Relaxed structures: SrAu4Sb

One point defect at a time was put into SrAu4Sb: Sr-on-Sb antisite; Sb-on-Au antisite; O interstitial. The perfect cell has 24 atoms. Its lattice was held, and the atoms relaxed.

A neutral Sr-on-Sb antisite in SrAu4Sb (F-43m), 24-atom cell, relaxed in r2SCAN (VASP):
{"group": "P-43m", "cell": {"a": 8.046}, "sites": [["Au", "4e", 0.3742, 0.3742, 0.3742], ["Au", "12i", 0.1224, 0.1224, 0.3699], ["Sb", "3c", 0, 0.5, 0.5], ["Sr", "1a", 0, 0, 0], ["Sr", "4e", 0.2578, 0.2578, 0.7422]]}

A neutral Sr-on-Sb antisite in SrAu4Sb (F-43m), 24-atom cell, relaxed in PBEsol (VASP):
{"group": "P-43m", "cell": {"a": 7.951}, "sites": [["Au", "4e", 0.3744, 0.3744, 0.3744], ["Au", "12i", 0.1234, 0.1234, 0.3718], ["Sb", "3c", 0, 0.5, 0.5], ["Sr", "1a", 0, 0, 0], ["Sr", "4e", 0.2566, 0.2566, 0.7434]]}

A neutral Sb-on-Au antisite in SrAu4Sb (F-43m), 24-atom cell, relaxed in r2SCAN (VASP):
{"group": "R3m", "cell": {"a": 11.378, "c": 13.935}, "sites": [["Au", "9b", 0.0835, 0.167, 0.8016], ["Au", "9b", 0.1684, 0.0842, 0.4572], ["Au", "9b", 0.1701, 0.3402, 0.9581], ["Au", "18c", 0.0831, 0.4157, 0.7889], ["Sb", "3a", 0, 0, 0.2748], ["Sb", "3a", 0, 0, 0.6267], ["Sb", "9b", 0.1745, 0.349, 0.5715], ["Sr", "3a", 0, 0, 0.0138], ["Sr", "9b", 0.0013, 0.5006, 0.9955]]}

A neutral Sb-on-Au antisite in SrAu4Sb (F-43m), 24-atom cell, relaxed in PBEsol (VASP):
{"group": "R3m", "cell": {"a": 11.245, "c": 13.772}, "sites": [["Au", "9b", 0.0837, 0.1674, 0.7979], ["Au", "9b", 0.1684, 0.0842, 0.4568], ["Au", "9b", 0.1685, 0.337, 0.9573], ["Au", "18c", 0.0836, 0.4163, 0.7892], ["Sb", "3a", 0, 0, 0.268], ["Sb", "3a", 0, 0, 0.6263], ["Sb", "9b", 0.1697, 0.3394, 0.5777], ["Sr", "3a", 0, 0, 0.0087], ["Sr", "9b", 0.0038, 0.5019, 0.9976]]}

A neutral O interstitial in SrAu4Sb (F-43m), 24-atom cell, relaxed in r2SCAN (VASP):
25
Lattice="8.0456 0 0 0 0 8.0456 0 -8.0456 0" pbc="T T T"
Sr 0.149 -0.134 0.129
Au 1.047 -5.137 0.844
Au 7.113 -3.011 0.934
Au 5.076 -1.034 1.034
Au 3.088 -7.132 1.156
Sb 5.989 -5.995 1.969
Sb 2.441 -1.968 1.971
Au 3.084 -4.852 2.789
Au 5.079 -2.907 2.916
Au 7.117 -0.93 3.005
Au 1.04 -6.852 3.093
Sr 0.146 -3.809 3.81
Sr 3.987 -7.734 4.251
Au 5.382 -4.802 4.773
Au 3.086 -2.791 4.854
Au 6.998 -7.038 4.977
Au 1.052 -0.849 5.131
Sb 1.577 -5.993 5.995
O 3.595 -5.996 5.996
Sb 5.976 -1.963 5.999
Au 1.05 -3.095 6.852
Au 6.996 -4.955 7.017
Au 3.09 -1.156 7.133
Au 5.381 -7.192 7.214
Sr 3.99 -4.251 7.734

A neutral O interstitial in SrAu4Sb (F-43m), 24-atom cell, relaxed in PBEsol (VASP):
25
Lattice="7.9511 0 0 0 0 7.9511 0 -7.9511 0" pbc="T T T"
Sr 0.123 -0.1 0.099
Au 1.041 -5.041 0.864
Au 7.04 -2.965 0.929
Au 5.017 -1.017 1.019
Au 3.049 -7.031 1.099
Sb 5.963 -5.924 1.948
Sb 2.304 -1.948 1.948
Au 3.05 -4.819 2.798
Au 5.015 -2.879 2.874
Au 1.041 -6.808 3.033
Au 7.038 -0.93 2.968
Sr 0.124 -3.798 3.797
Sr 3.957 -7.684 4.162
Au 5.263 -4.742 4.745
Au 3.051 -2.796 4.816
Au 6.926 -6.935 4.91
Au 1.042 -0.863 5.041
Sb 1.574 -5.925 5.924
O 3.613 -5.923 5.924
Sb 5.961 -1.949 5.923
Au 1.043 -3.033 6.807
Au 6.927 -4.91 6.937
Au 3.051 -1.099 7.03
Au 5.263 -7.102 7.104
Sr 3.957 -4.162 7.686
